Triclinic Co4FePtNi12 from first principles

Co4FePtNi12 was derived from Co2PdNi6 (C2/m) by replacing Pd by Fe, then replacing 50% of the Fe by Pt in an ordered pattern.

PBEsol: plane-wave DFT, gave the structure
HSE06: hybrid DFT, at the PBEsol geometry
MACE-MPA-0: machine-learned potential, relaxed for itself
r2SCAN: meta-GGA DFT, relaxed for itself

Computing times, on virtual CPUs of a shared AMD EPYC server
Method | k-points | One run
PBEsol | 8×5×5 | 4.3 min on 4 CPUs
r2SCAN | 8×5×5 | 3.5 min on 12 CPUs
HSE06 | 8×5×5 | 7.3 min on 16 CPUs
MACE-MPA-0 | n/a | under 1 s on 1 CPU
One run is the wall time to compute the 18-atom cell from scratch, at fixed geometry with those k-points, plus any analysis of its bands, orbitals and charges, which differs between methods.

HSE06 tends to make a metal's bands too wide and its moments too large, so a GGA is often nearer to measurement. The density of states is a broadened average over interpolated bands, and can be 20% or more from the value at the Fermi level itself. The spins were started parallel, and another order may lie lower.

Triclinic, P-1 (No. 2), with a = 4.300 Å, b = 6.551 Å, c = 7.421 Å, α = 71.8°, β = 84.7°, γ = 77.0°
Co 2i (0.887, 0.225, 0.230), 2i (0.396, 0.715, 0.230)
Ni 2i (0.169, 0.169, 0.664), 2i (0.333, 0.335, 0.333), 2i (0.724, 0.056, 0.554), 2i (0.223, 0.557, 0.553), 2i (0.441, 0.118, 0.114), 2i (0.055, 0.395, 0.887)
Pt 1a (0, 0, 0)
Fe 1e (1/2, 1/2, 0)

Property | PBEsol | HSE06 | MACE-MPA-0 | r2SCAN
Formation energy (eV/atom) | −0.016 | n/a | −0.019 | −0.032
Spin moment per atom (μB) | 0.97 | 1.16 | n/a | 1.08
Volume per atom (Å³) | 10.75 | n/a | 11.33 | 10.96
Bulk modulus (GPa) | n/a | n/a | 213 | n/a
Density of states within 0.4 eV of E_F (states/eV per atom) | 1.22 | 0.26 | n/a | 0.93

It has no band gap in PBEsol, and the states at the Fermi level are mainly Ni d and Co d. It has none in HSE06 either.

At 0 K, MACE-MPA-0 finds no imaginary vibration in a supercell of 72 atoms.